Computed properties of Y4IrSe3 (Cmmm)

Y4IrSe3 was modelled from Y4IrS3 (Cmmm) by replacing S by Se.

VASP relaxed the cell in r2SCAN, with PBE PAW potentials (Se, Y_sv, Ir), a 520 eV cutoff, Gaussian smearing of 0.1 eV. A copy was also relaxed with PBEsol (Quantum ESPRESSO) and the machine-learned potential SevenNet-0.

Computing times, on virtual CPUs of a shared Intel Xeon server
Method | k-points | One run
r2SCAN (VASP) | 6×6×10 | not given
r2SCAN (GPAW) | 6×6×10 | 14 min on 8 CPUs
PBEsol (Quantum ESPRESSO) | 6×6×10 | not given
TM (VASP) | 6×6×10 | not given
rSCAN (VASP) | 6×6×10 | not given
SevenNet-0 | n/a | under 1 s on 1 CPU
One run is the wall time to compute the 8-atom cell from scratch, at fixed geometry with those k-points, plus any analysis of its bands, orbitals and charges, which differs between methods.

The density of states is a broadened average over interpolated bands, and can be 20% or more from the value at the Fermi level itself.

data_Y4IrSe3
_symmetry_space_group_name_H-M 'Cmmm'
_symmetry_Int_Tables_number 65
_cell_length_a 8.327
_cell_length_b 11.679
_cell_length_c 4.034
_cell_angle_alpha 90
_cell_angle_beta 90
_cell_angle_gamma 90
loop_
_atom_site_label
_atom_site_fract_x
_atom_site_fract_y
_atom_site_fract_z
Se1 0 0 0.5
Se2 0.25 0.25 0
Y1 0.2745 0 0
Y2 0 0.2616 0.5
Ir1 0 0.5 0.5

At 0 K, SevenNet-0 finds no imaginary vibration in a supercell of 16 atoms.

Method | Formation energy (eV/atom) | Volume per atom (Å³) | Bulk modulus (GPa) | Density of states at E_F (states/eV per atom)
r2SCAN | −1.784 | 24.52 | n/a | 0.64
PBEsol | −1.564 | 23.49 | n/a | 0.64
SevenNet-0 | −1.587 | 24.84 | 70 | n/a

It has no band gap in r2SCAN.